Relaxed structures: CdZn3Se4

In CdZn3Se4, one Zn atom in 12 (site 1 of 3) was replaced by B, Mg or Al. All runs used one cell of 32 atoms, in which the atoms and the lattice relaxed.

CdZn3Se4 (Cm), relaxed in CAM-B3LYP:
{"group": "Cm", "cell": {"a": 15.248, "b": 4.095, "c": 7.118, "beta": 117.66}, "sites": [["Cd", "2a", 0.4983, 0.5, 0.6666], ["Se", "2a", 0.0625, 0, 0.3829], ["Se", "2a", 0.0712, 0.5, 0.9186], ["Se", "2a", 0.304, 0.5, 0.4728], ["Se", "2a", 0.3139, 0, 0.9776], ["Zn", "2a", 0.2462, 0, 0.5802], ["Zn", "2a", 0.254, 0.5, 0.0868], ["Zn", "2a", 0.4999, 0, 0.1645]]}

B substituting for Zn (site 1 of 3) in CdZn3Se4 (Cm), 1 in 12, relaxed in r2SCAN:
32
Lattice="0 8.1598 0 3.3159 -4.0799 -6.2058 -11.7421 4.0799 -6.0988" pbc="T T T"
Zn -8.949 2.039 -11.297
Zn -8.949 6.121 -11.297
Se -6.729 2.022 -10.124
Se -6.729 6.138 -10.124
Zn -6.644 4.08 -8.735
Zn -6.648 8.16 -8.658
Cd -3.118 2.034 -8.231
Cd -3.118 6.125 -8.231
Cd -10.537 4.08 -8.125
Se -4.544 4.08 -7.512
Se -4.542 0 -7.246
Se -0.817 -2.044 -7.005
Se -0.817 2.044 -7.005
Se -8.397 8.16 -6.952
Se -8.257 4.08 -6.864
Zn -0.732 0 -5.66
Zn -0.673 4.08 -5.632
Zn -8.139 6.17 -5.548
Zn -8.139 10.15 -5.548
Zn -4.818 4.08 -5.077
B -4.772 8.16 -5.146
Se 1.525 0 -4.625
Se -5.82 1.808 -4.608
Se 1.557 4.08 -4.615
Se -5.82 6.352 -4.608
Se -2.842 0 -4.154
Se -2.567 4.08 -4.022
Zn -2.52 2.036 -2.647
Zn -2.52 6.124 -2.647
Cd 1.014 4.08 -2.066
Se -0.38 1.985 -1.432
Se -0.38 6.174 -1.432

B substituting for Zn (site 1 of 3) in CdZn3Se4 (Cm), 1 in 12, relaxed in PBEsol:
32
Lattice="0 8.109 0 3.2907 -4.0545 -6.1624 -11.6552 4.0545 -6.0573" pbc="T T T"
Zn -8.88 2.029 -11.217
Zn -8.88 6.08 -11.217
Se -6.678 2.008 -10.054
Se -6.678 6.101 -10.054
Zn -6.605 4.055 -8.682
Zn -6.599 8.109 -8.596
Cd -3.094 2.025 -8.172
Cd -3.094 6.084 -8.172
Cd -10.453 4.055 -8.063
Se -4.514 4.055 -7.465
Se -4.507 0 -7.197
Se -0.811 -2.031 -6.955
Se -0.811 2.031 -6.955
Se -8.345 8.109 -6.908
Se -8.191 4.055 -6.81
Zn -0.73 0 -5.617
Zn -0.668 4.055 -5.593
Zn -8.078 6.137 -5.509
Zn -8.078 10.081 -5.509
B -4.733 8.109 -5.107
Zn -4.778 4.055 -5.047
Se 1.512 0 -4.587
Se -5.772 1.789 -4.576
Se 1.548 4.055 -4.584
Se -5.772 6.32 -4.576
Se -2.825 0 -4.125
Se -2.547 4.055 -3.995
Zn -2.506 2.021 -2.634
Zn -2.506 6.088 -2.634
Cd 0.997 4.055 -2.058
Se -0.378 1.97 -1.424
Se -0.378 6.139 -1.424

B substituting for Zn (site 1 of 3) in CdZn3Se4 (Cm), 1 in 12, relaxed in r2SCAN+D4:
32
Lattice="0 8.13 0 3.302 -4.065 -6.1785 -11.6945 4.065 -6.0727" pbc="T T T"
Zn -8.911 2.032 -11.248
Zn -8.911 6.098 -11.248
Se -6.701 2.014 -10.08
Se -6.701 6.116 -10.08
Zn -6.621 4.065 -8.7
Zn -6.622 8.13 -8.62
Cd -3.106 2.025 -8.197
Cd -3.106 6.105 -8.197
Cd -10.49 4.065 -8.088
Se -4.526 4.065 -7.481
Se -4.526 0 -7.218
Se -0.815 -2.035 -6.972
Se -0.815 2.035 -6.972
Se -8.364 8.13 -6.92
Se -8.221 4.065 -6.831
Zn -0.729 0 -5.63
Zn -0.672 4.065 -5.606
Zn -8.104 6.148 -5.522
Zn -8.104 10.112 -5.522
Zn -4.798 4.065 -5.056
B -4.752 8.13 -5.124
Se 1.521 0 -4.605
Se -5.794 1.802 -4.588
Se 1.551 4.065 -4.596
Se -5.794 6.328 -4.588
Se -2.829 0 -4.136
Se -2.558 4.065 -4.003
Zn -2.513 2.026 -2.638
Zn -2.513 6.104 -2.638
Cd 1.008 4.065 -2.057
Se -0.381 1.976 -1.428
Se -0.381 6.154 -1.428

Mg substituting for Zn (site 1 of 3) in CdZn3Se4 (Cm), 1 in 12, relaxed in r2SCAN:
32
Lattice="0 8.1744 0 3.3161 -4.0872 -6.2747 -11.929 4.0872 -6.2661" pbc="T T T"
Zn -9.154 2.043 -11.503
Zn -9.154 6.131 -11.503
Se -6.949 2.049 -10.35
Se -6.949 6.125 -10.35
Zn -6.785 4.087 -8.91
Zn -6.8 8.174 -8.94
Cd -3.18 2.043 -8.338
Cd -3.18 6.131 -8.338
Cd -10.781 8.174 -8.338
Se -4.67 0 -7.743
Se -4.661 4.087 -7.668
Se -0.859 -2.044 -7.112
Se -0.859 2.044 -7.112
Se -8.504 4.087 -7.128
Se -8.472 8.174 -7.104
Zn -0.702 0 -5.719
Zn -0.731 4.087 -5.716
Zn -8.379 6.114 -5.722
Zn -8.379 10.235 -5.722
Zn -4.859 4.087 -5.23
Mg -4.84 8.174 -5.228
Se 1.523 0 -4.67
Se -6.16 2.097 -4.653
Se 1.51 4.087 -4.67
Se -6.16 6.078 -4.653
Se -2.634 4.087 -4.076
Se -2.544 0 -4.032
Zn -2.457 2.056 -2.626
Zn -2.457 6.118 -2.626
Cd 1.102 0 -2.085
Se -0.341 2.056 -1.392
Se -0.341 6.118 -1.392

Mg substituting for Zn (site 1 of 3) in CdZn3Se4 (Cm), 1 in 12, relaxed in PBEsol:
32
Lattice="0 8.1258 0 3.2926 -4.0629 -6.2336 -11.8525 4.0629 -6.2293" pbc="T T T"
Zn -9.096 2.031 -11.43
Zn -9.096 6.095 -11.43
Se -6.907 2.038 -10.285
Se -6.907 6.088 -10.285
Zn -6.743 4.063 -8.856
Zn -6.761 8.126 -8.89
Cd -3.161 2.031 -8.285
Cd -3.161 6.094 -8.285
Cd -10.709 8.126 -8.288
Se -4.642 0 -7.703
Se -4.63 4.063 -7.621
Se -0.857 -2.032 -7.068
Se -0.857 2.032 -7.068
Se -8.455 4.063 -7.089
Se -8.417 8.126 -7.06
Zn -0.699 0 -5.686
Zn -0.729 4.063 -5.679
Zn -8.331 6.076 -5.689
Zn -8.331 10.175 -5.689
Zn -4.825 4.063 -5.195
Mg -4.805 8.126 -5.19
Se 1.513 0 -4.639
Se -6.128 2.092 -4.623
Se 1.499 4.063 -4.638
Se -6.128 6.034 -4.623
Se -2.618 4.063 -4.05
Se -2.515 0 -4
Zn -2.442 2.046 -2.611
Zn -2.442 6.08 -2.611
Cd 1.092 0 -2.074
Se -0.335 2.046 -1.383
Se -0.335 6.08 -1.383

Mg substituting for Zn (site 1 of 3) in CdZn3Se4 (Cm), 1 in 12, relaxed in r2SCAN+D4:
32
Lattice="0 8.1408 0 3.3029 -4.0704 -6.2491 -11.8882 4.0704 -6.244" pbc="T T T"
Zn -9.124 2.035 -11.46
Zn -9.124 6.106 -11.46
Se -6.928 2.041 -10.312
Se -6.928 6.1 -10.312
Zn -6.765 4.07 -8.879
Zn -6.779 8.141 -8.908
Cd -3.168 2.035 -8.304
Cd -10.789 4.07 -8.319
Cd -3.168 6.106 -8.304
Cd -10.742 8.141 -8.306
Se -4.658 0 -7.715
Se -4.649 4.07 -7.64
Se -0.856 -2.035 -7.083
Se -0.856 2.035 -7.083
Se -8.475 4.07 -7.102
Se -8.442 8.141 -7.076
Zn -0.701 0 -5.696
Zn -0.73 4.07 -5.691
Zn -8.351 6.089 -5.699
Zn -8.351 10.193 -5.699
Zn -4.841 4.07 -5.21
Mg -4.823 8.141 -5.208
Se 1.517 0 -4.651
Se 1.504 4.07 -4.651
Se -6.139 2.088 -4.636
Se -6.139 6.053 -4.636
Se -2.627 4.07 -4.062
Se -2.537 0 -4.018
Zn -2.451 2.048 -2.619
Zn -2.451 6.093 -2.619
Se -0.342 2.048 -1.388
Se -0.342 6.093 -1.388

Mg substituting for Zn (site 1 of 3) in CdZn3Se4 (Cm), 1 in 12, relaxed in CAM-B3LYP:
32
Lattice="0 8.2169 0 3.3299 -4.1084 -6.3053 -11.9849 4.1084 -6.2999" pbc="T T T"
Zn -9.201 2.054 -11.563
Zn -9.201 6.163 -11.563
Se -6.979 2.058 -10.398
Se -6.979 6.158 -10.398
Zn -6.81 4.108 -8.951
Zn -6.821 8.217 -8.975
Cd -3.203 2.052 -8.388
Cd -10.876 4.108 -8.397
Cd -3.203 6.164 -8.388
Cd -10.844 8.217 -8.386
Se -4.676 0 -7.768
Se -4.667 4.108 -7.709
Se -0.876 -2.054 -7.156
Se -0.876 2.054 -7.156
Se -8.549 4.108 -7.169
Se -8.526 8.217 -7.151
Zn -0.716 0 -5.752
Zn -0.739 4.108 -5.751
Zn -8.417 6.149 -5.756
Zn -8.417 10.285 -5.756
Zn -4.884 4.108 -5.257
Mg -4.867 8.217 -5.254
Se 1.521 0 -4.686
Se -6.185 2.099 -4.675
Se 1.511 4.108 -4.686
Se -6.185 6.118 -4.675
Se -2.571 0 -4.056
Se -2.644 4.108 -4.091
Zn -2.465 2.064 -2.636
Zn -2.465 6.153 -2.636
Se -0.329 2.063 -1.4
Se -0.329 6.154 -1.4

Al substituting for Zn (site 1 of 3) in CdZn3Se4 (Cm), 1 in 12, relaxed in r2SCAN:
32
Lattice="0 8.2023 0 3.3437 -4.1011 -6.2939 -11.9095 4.1011 -6.2224" pbc="T T T"
Zn -9.109 2.052 -11.482
Zn -9.109 6.15 -11.482
Se -6.885 2.051 -10.316
Se -6.885 6.152 -10.316
Zn -6.789 4.101 -8.904
Zn -6.816 8.202 -8.907
Cd -3.134 2.082 -8.311
Cd -10.761 4.101 -8.303
Cd -3.134 6.12 -8.311
Se -4.645 4.101 -7.661
Se -4.626 0 -7.624
Se -0.82 -2.056 -7.108
Se -0.82 2.056 -7.108
Se -8.442 4.101 -7.061
Se -8.473 8.202 -7.081
Zn -0.687 0 -5.748
Zn -0.677 4.101 -5.712
Zn -8.383 6.162 -5.703
Zn -8.383 10.242 -5.703
Zn -4.765 4.101 -5.23
Al -4.849 8.202 -5.221
Se 1.539 0 -4.679
Se 1.556 4.101 -4.674
Se -6.071 2.03 -4.648
Se -6.071 6.173 -4.648
Se -2.655 0 -4.095
Se -2.583 4.101 -4.07
Zn -2.485 2.074 -2.627
Zn -2.485 6.128 -2.627
Cd 1.099 4.101 -2.089
Se -0.352 2.037 -1.408
Se -0.352 6.166 -1.408

Al substituting for Zn (site 1 of 3) in CdZn3Se4 (Cm), 1 in 12, relaxed in PBEsol:
32
Lattice="0 8.1523 0 3.3184 -4.0761 -6.2533 -11.823 4.0761 -6.1842" pbc="T T T"
Zn -9.043 2.04 -11.407
Zn -9.043 6.112 -11.407
Se -6.837 2.038 -10.251
Se -6.837 6.114 -10.251
Zn -6.745 4.076 -8.852
Zn -6.767 8.152 -8.854
Cd -3.111 2.073 -8.256
Cd -10.688 4.076 -8.253
Cd -3.111 6.079 -8.256
Se -4.588 0 -7.596
Se -4.614 4.076 -7.614
Se -0.814 -2.044 -7.062
Se -0.814 2.044 -7.062
Se -8.385 4.076 -7.021
Se -8.411 8.152 -7.036
Zn -0.687 0 -5.709
Zn -0.676 4.076 -5.676
Zn -8.325 6.123 -5.668
Zn -8.325 10.182 -5.668
Zn -4.729 4.076 -5.195
Al -4.814 8.152 -5.19
Se 1.528 0 -4.646
Se -6.036 2.03 -4.614
Se 1.544 4.076 -4.642
Se -6.036 6.122 -4.614
Se -2.619 0 -4.06
Se -2.562 4.076 -4.042
Zn -2.466 2.06 -2.613
Zn -2.466 6.093 -2.613
Cd 1.095 4.076 -2.076
Se -0.345 2.027 -1.398
Se -0.345 6.126 -1.398

Al substituting for Zn (site 1 of 3) in CdZn3Se4 (Cm), 1 in 12, relaxed in r2SCAN+D4:
32
Lattice="0 8.1699 0 3.3308 -4.0849 -6.2679 -11.8645 4.0849 -6.1972" pbc="T T T"
Zn -9.073 2.045 -11.433
Zn -9.073 6.125 -11.433
Se -6.859 2.042 -10.274
Se -6.859 6.128 -10.274
Zn -6.765 4.085 -8.87
Zn -6.791 8.17 -8.871
Cd -3.122 2.074 -8.277
Cd -10.72 4.085 -8.268
Cd -3.122 6.096 -8.277
Se -4.61 0 -7.596
Se -4.631 4.085 -7.631
Se -0.817 -2.047 -7.078
Se -0.817 2.047 -7.078
Se -8.44 8.17 -7.05
Se -8.41 4.085 -7.032
Zn -0.685 0 -5.721
Zn -0.675 4.085 -5.688
Zn -8.351 6.137 -5.678
Zn -8.351 10.203 -5.678
Zn -4.747 4.085 -5.207
Al -4.831 8.17 -5.199
Se 1.535 0 -4.66
Se 1.551 4.085 -4.655
Se -6.049 2.024 -4.629
Se -6.049 6.145 -4.629
Se -2.643 0 -4.078
Se -2.573 4.085 -4.054
Zn -2.477 2.065 -2.618
Zn -2.477 6.105 -2.618
Cd 1.097 4.085 -2.079
Se -0.352 2.029 -1.403
Se -0.352 6.141 -1.403
